Hexagonal Nd6Hf3Cr4Ni from first principles

The starting structure is that of Hf9W4Ni (P63/mmc), with the Hf on one of its sites replaced by Nd, and W replaced by Cr.

Method
VASP relaxed the atoms and the lattice in PBE, with PBE PAW potentials (Cr_pv, Ni_pv, Nd_3, Hf_pv), a 520 eV cutoff, Gaussian smearing of 0.1 eV and 4×4×3 k-points along the computed cell's own vectors. The spins are collinear and spin–orbit coupling is left out, so no moment has an orbital part. An atom's moment is the part within a sphere round it, so the atoms' moments needn't add up to the cell's. In a test, such moments on V to Ni lay typically 0.2 to 0.4 μB from measured ordered moments. In a test, a search of spin orders like the one below ended with antiparallel spins for three in four known antiferromagnets, and with parallel ones for seven in eight ferromagnets.

Computing times, on virtual CPUs of a shared server
Method | k-points | Work | Runs | Total CPU time
PBE (VASP) | 4×4×3 | 1 cell of 28 atoms, relaxed | 12 | 27 h
A total includes any relaxation, mostly from another method's geometry, and further runs for band edges, spin states, other properties or references, whose cells and meshes can differ.

A machine-learned potential finds that the relaxed structure, once disturbed, distorts and gains about 10 meV per atom or more. The 4f electrons of Nd are frozen in the core, as in Nd³⁺, so no computed moment includes theirs. By Hund's rules the free ion has 3.27 μB, from spin and orbit together, and a crystal's field can lower that. The PBE formation energy is against the pure elements, each relaxed by the same method, and has no fitted corrections. In a test on known compounds, such values lay typically 0.05 eV per atom from measured enthalpies, and over 0.18 in one case of ten.

Structure
The crystal is hexagonal, P63/mmc (No. 194), with a = 9.005 Å, c = 9.260 Å. These and the sites are of the conventional cell, and the computed one has 28 atoms.

Element | Site | Position | Spin moment in PBE, without the 4f electrons of Nd (μB)
Cr | 6h | 0.1684, 0.0842, 1/4 | −0.45
Cr | 2a | 0, 0, 0 | 2.49
Ni | 2c | 1/3, 2/3, 1/4 | 0.05
Nd | 12k | 0.1991, 0.3983, 0.0566 | 0.01
Hf | 6h | 0.5515, 0.1029, 1/4 | 0.03

Results
Property | Method and value
Net spin moment of the 28-atom cell, without the 4f electrons of Nd | PBE gives 3.03 μB
Formation energy | PBE gives 0.343 eV/atom
Volume | PBE gives 23.22 Å³ per atom

In PBE the state given has antiparallel spins that don't cancel, and no gap or one of under 0.1 eV. Its spins started with sizes of 3 μB on Cr and 1.5 μB on Ni. The crystal was first relaxed from a start with parallel spins, and two other patterns of signs were then tried at that geometry. The first state is the one given. The nearest other had antiparallel spins that don't cancel, with a net moment of 3.67 μB for this cell, and lay within 1 meV per atom of Cr of it, above or below. So small a difference leaves the true order open. The relaxation kept the symmetry of the atoms and their starting spins. Any distortions of under 0.02 Å were then averaged out.

As the formation energy is positive, the crystal is unstable against its elements in this method.